Computed properties of Ta5Sb (P-62m)

Ta5Sb was built from Zr5Bi (Cmmm) by replacing Zr by Ta, then replacing Bi by Sb, then relaxing it anew from a structure of space group P-62m.

The geometry is from r2SCAN (our DFT code, 500 eV cutoff) under symmetry constraints. Single-point runs followed with the hybrid HSE06 (our DFT code) and the hybrid HISS+SOC (our DFT code). Values from PBEsol (our DFT code) follow a separate relaxation.

Computing times, on virtual CPUs of a shared AMD EPYC server
Method | k-points | One run
r2SCAN (our DFT code) | 8×8×7 | 46 s on 1 CPU
r2SCAN (VASP) | 8×8×7 | not given
PBEsol (our DFT code) | 8×8×7 | 29 s on 1 CPU
MS-B86bl (VASP) | 8×8×7 | not given
HSE06 (our DFT code) | 7×7×6 | 69 s on 4 CPUs
HISS+SOC (our DFT code) | 7×7×6 | 4.9 min on 16 CPUs
One run is the wall time to compute the 6-atom cell from scratch, at fixed geometry with those k-points, plus any analysis of its bands, orbitals and charges, which differs between methods.

A machine-learned potential finds that this structure, once disturbed, distorts and gains at least 120 meV per atom. HSE06 tends to make a metal's bands too wide and its moments too large, so a GGA is often nearer to measurement. HISS+SOC tends to make a metal's bands too wide and its moments too large, so a GGA is often nearer to measurement. HISS is a doubly range-separated hybrid on PBE, with exact exchange only at middle range. The density of states is a broadened average over interpolated bands, and can be 20% or more from the value at the Fermi level itself.

The crystal is hexagonal (P-62m). Its primitive cell in POSCAR format:
Ta5Sb
1.0
5.0855 0 0
-2.5427 4.4041 0
0 0 4.9992
Ta Sb
5 1
Direct
0.3333 0.6667 0
0.6667 0.3333 0
0.3389 0 0.5
0.6611 0.6611 0.5
0 0.3389 0.5
0 0 0

Property | Method and value
Formation energy (eV/atom) | r2SCAN gives 0.186, PBEsol gives 0.175
Volume per atom (Å³) | r2SCAN gives 18.66, PBEsol gives 18.30
Density of states at E_F (states/eV per atom) | r2SCAN gives 0.92, HSE06 gives 0.81, PBEsol gives 0.92, HISS+SOC gives 0.83
Highest phonon at Γ (cm⁻¹) | PBEsol gives 186

It has no band gap in r2SCAN, and the states at the Fermi level are mainly Ta d. It has none in HSE06 or HISS+SOC either.

At 0 K, PBEsol finds it unstable against strain. In r2SCAN another structure, of space group P2/m, lies 248 meV/atom lower.